Crystal record: ZrTi3Mo4Si8 (C2)

The starting structure is that of TiSi (Pmm2), with 1/2 of the Ti replaced by Mo and 1/8 of the Ti replaced by Zr in one ordered arrangement.

PBEsol: plane-wave DFT, gave the structure
MACE-MPA-0: machine-learned potential, relaxed for itself
r2SCAN: meta-GGA DFT, at the PBEsol geometry

Computing times, on virtual CPUs of a shared Intel Xeon (Granite Rapids) server
Method | k-points | One run
PBEsol | 7×7×4 | 4.5 min on 1 CPU
r2SCAN | 7×7×4 | 5.6 min on 1 CPU
MACE-MPA-0 | n/a | under 1 s on 1 CPU
One run is the wall time to compute the 16-atom cell from scratch, at fixed geometry with those k-points, plus any analysis of its bands, orbitals and charges, which differs between methods.

The density of states is a broadened average over interpolated bands, and can be 20% or more from the value at the Fermi level itself. The k-mesh alone can make changes of about 3% in the density of states, so its trend here is hardly resolved.

Method | Formation energy (eV/atom) | Volume per atom (Å³) | Density of states within 0.4 eV of E_F (states/eV per atom)
PBEsol | −0.419 | 14.96 | 0.61
MACE-MPA-0 | −0.376 | 15.73 | n/a
r2SCAN | n/a | n/a | 0.54

It has no band gap in PBEsol, and the states at the Fermi level are mainly Mo d and Ti d.

At 0 K, MACE-MPA-0 finds it unstable, with imaginary vibration at the zone centre (down to 71i cm⁻¹).

The crystal is monoclinic (C2). Its primitive cell in fractional coordinates:
a, b, c = 5.916, 5.916, 8.435 Å; α, β, γ = 100.09°, 100.09°, 120.04°
Si 0.1952 0.0808 0.7488
Si 0.9192 0.8048 0.2512
Si 0.9207 0.2861 0.2493
Si 0.1831 0.5315 0.7502
Si 0.6761 0.5416 0.7425
Si 0.4584 0.3239 0.2575
Si 0.4685 0.8169 0.2498
Si 0.7139 0.0793 0.7507
Ti 0.985 0.015 0
Ti 0.4764 0.0106 0.9881
Ti 0.9894 0.5236 0.0119
Zr 0.2346 0.7654 0.5
Mo 0.733 0.267 0.5
Mo 0.2288 0.261 0.487
Mo 0.739 0.7712 0.513
Mo 0.4846 0.5154 0